Computed properties of HfZrAlAsTe2 (P-4m2)

HfZrAlAsTe2 was modelled from Zr2AlAsTe2 (P-4m2; itself made from ZrSiTe by substitution) by making a 2 + 2 superlattice of Zr and Hf (001) planes (on the ordered crystal's own axes).

VASP relaxed the cell in PBE, with PBE PAW potentials (Al, As, Zr_sv, Te, Hf_pv), a 450 eV cutoff, Gaussian smearing of 0.1 eV. A copy was also relaxed with the machine-learned potential PET-OMat-S.

Computing times, on virtual CPUs of a shared server
Method | k-points | One run
PBE (VASP) | 9×9×2 | 4 min on 1 CPU
PET-OMat-S | n/a | under 1 s on 1 CPU
One run is the wall time to compute the 12-atom cell from scratch, at fixed geometry with those k-points, plus any analysis of its bands, orbitals and charges, which differs between methods.

The density of states is a broadened average over interpolated bands, and can be 20% or more from the value at the Fermi level itself.

data_HfZrAlAsTe2
_symmetry_space_group_name_H-M 'P-4m2'
_symmetry_Int_Tables_number 115
_cell_length_a 3.855
_cell_length_b 3.855
_cell_length_c 17.657
_cell_angle_alpha 90
_cell_angle_beta 90
_cell_angle_gamma 90
loop_
_atom_site_label
_atom_site_fract_x
_atom_site_fract_y
_atom_site_fract_z
Al1 0.5 0.5 0
Al2 0.5 0.5 0.5
As1 0 0 0
As2 0 0 0.5
Hf1 0.5 0 0.1219
Zr1 0 0.5 0.3761
Te1 0 0.5 0.1864
Te2 0.5 0 0.3109

At 0 K, PET-OMat-S finds no imaginary vibration in a supercell of 48 atoms.

Method | Formation energy (eV/atom) | Volume per atom (Å³) | Bulk modulus (GPa) | Density of states within 0.4 eV of E_F (states/eV per atom)
PBE | −0.767 | 21.86 | n/a | 0.25
PET-OMat-S | −0.766 | 21.87 | 84 | n/a

It has no band gap in PBE, and the states at the Fermi level are mainly Zr d and Hf d.